LaCoP (P213)

The starting structure is that of BaIrP (P213), with Ir replaced by Co, and Ba replaced by La.

Method
VASP relaxed the atoms and the lattice in PBE, with PBE PAW potentials (P, Co, La), a 520 eV cutoff, Gaussian smearing of 0.1 eV and 5×5×5 k-points along the computed cell's own vectors. The spins are collinear and spin–orbit coupling is left out, so no moment has an orbital part. An atom's moment is the part within a sphere round it, so the atoms' moments needn't add up to the cell's.

Computing times, on virtual CPUs of a shared Intel Xeon server
Method | k-points | Work | Runs | Total CPU time
PBE (VASP) | 5×5×5 | 1 cell of 12 atoms, relaxed | 7 | 8.8 h
A total includes any relaxation, mostly from another method's geometry, and further runs for band edges, spin states, other properties or references, whose cells and meshes can differ.

A machine-learned potential finds that the relaxed structure, once disturbed, distorts and gains about 17 meV per atom or more. The PBE formation energy is against the pure elements, each relaxed by the same method, and has no fitted corrections. In a test on known compounds, such values lay typically 0.05 eV per atom from measured enthalpies, and over 0.18 in one case of ten. It doesn't show whether the crystal is stable against other compounds.

Results
Property | Method and value
Net spin moment of the 12-atom cell | PBE gives 0.00 μB
Formation energy | PBE gives −1.010 eV/atom
Volume | PBE gives 18.84 Å³ per atom

In PBE the state given has no atom with a moment of 0.1 μB or more, and no gap or one of under 0.1 eV. Its spins started with sizes of 2.5 μB on Co. The crystal was first relaxed from a start with parallel spins, and two other patterns of signs were then tried at that geometry. Both ended with much the same moments as the first. An order that wasn't tried may lie lower. The relaxation kept the symmetry of the atoms and their starting spins. Any distortions of under 0.02 Å were then averaged out.

Structure
The crystal is cubic, P213 (No. 198), with a = 6.092 Å. These and the sites are of the conventional cell, and the computed one has 12 atoms.

Element | Site | Position | Spin moment in PBE (μB)
P | 4a | 0.1656, 0.3344, 0.6656 | 0.00
Co | 4a | 0.4067, 0.4067, 0.4067 | 0.00
La | 4a | 0.1172, 0.1172, 0.1172 | 0.00